Magnetic moments of Mg2NdNi9 (R-3m)

The starting structure is Materials Project mp-568207.

Method
VASP relaxed the atoms and the lattice in PBE, with PBE PAW potentials (Mg, Ni_pv, Nd_3), a 520 eV cutoff, Gaussian smearing of 0.1 eV and 7×7×7 k-points along the computed cell's own vectors. The spins are collinear and spin–orbit coupling is left out, so no moment has an orbital part. An atom's moment is the part within a sphere round it, so the atoms' moments needn't add up to the cell's. In a test, a search of spin orders like the one below ended with antiparallel spins for three in four known antiferromagnets, and with parallel ones for seven in eight ferromagnets.

Computing times, on virtual CPUs of a shared server
Method | k-points | Work | Runs | Total CPU time
PBE (VASP) | 7×7×7 | 1 cell of 12 atoms, relaxed | 6 | 12 h
A total includes any relaxation, mostly from another method's geometry, and further runs for band edges, spin states, other properties or references, whose cells and meshes can differ.

The 4f electrons of Nd are frozen in the core, as in Nd³⁺, so no computed moment includes theirs. By Hund's rules the free ion has 3.27 μB, from spin and orbit together, and a crystal's field can lower that. The PBE formation energy is against the pure elements, each relaxed by the same method, and has no fitted corrections. In a test on known compounds, such values lay typically 0.05 eV per atom from measured enthalpies, and over 0.18 in one case of ten. It doesn't show whether the crystal is stable against other compounds.

Structure
The crystal is trigonal, R-3m (No. 166, hexagonal axes), with a = 4.878 Å, c = 23.630 Å. These and the sites are of the conventional cell, and the computed one has 12 atoms.

Element | Site | Position | Spin moment in PBE, without the 4f electrons of Nd (μB)
Mg | 6c | 0, 0, 0.1445 | 0.00
Ni | 18h | 0.5014, 0.0027, 0.0851 | 0.29
Ni | 6c | 0, 0, 0.3336 | 0.25
Ni | 3b | 0, 0, 1/2 | 0.21
Nd | 3a | 0, 0, 0 | −0.03

Results
Net spin moment of the 12-atom cell, without the 4f electrons of Nd: PBE gives 2.21 μB
Formation energy: PBE gives −0.251 eV/atom
Volume: PBE gives 13.53 Å³ per atom

In PBE the state given has parallel spins, and no gap or one of under 0.1 eV. Its spins started with sizes of 1.5 μB on Ni. The crystal was first relaxed from a start with parallel spins, and two other patterns of signs were then tried at that geometry. The first state is the one given. The nearest other had antiparallel spins that cancel, and lay 2 meV per atom of Ni above it. So small a difference leaves the true order open. The relaxation kept the symmetry of the atoms and their starting spins. Any distortions of under 0.02 Å were then averaged out.

Experiment
The measured lattice constant a is 4.896 Å (quoted by Li et al., 2017), while PBE gives 4.878 Å. The measured lattice constant c is 23.842 Å (quoted by Li et al., 2017), while PBE gives 23.630 Å.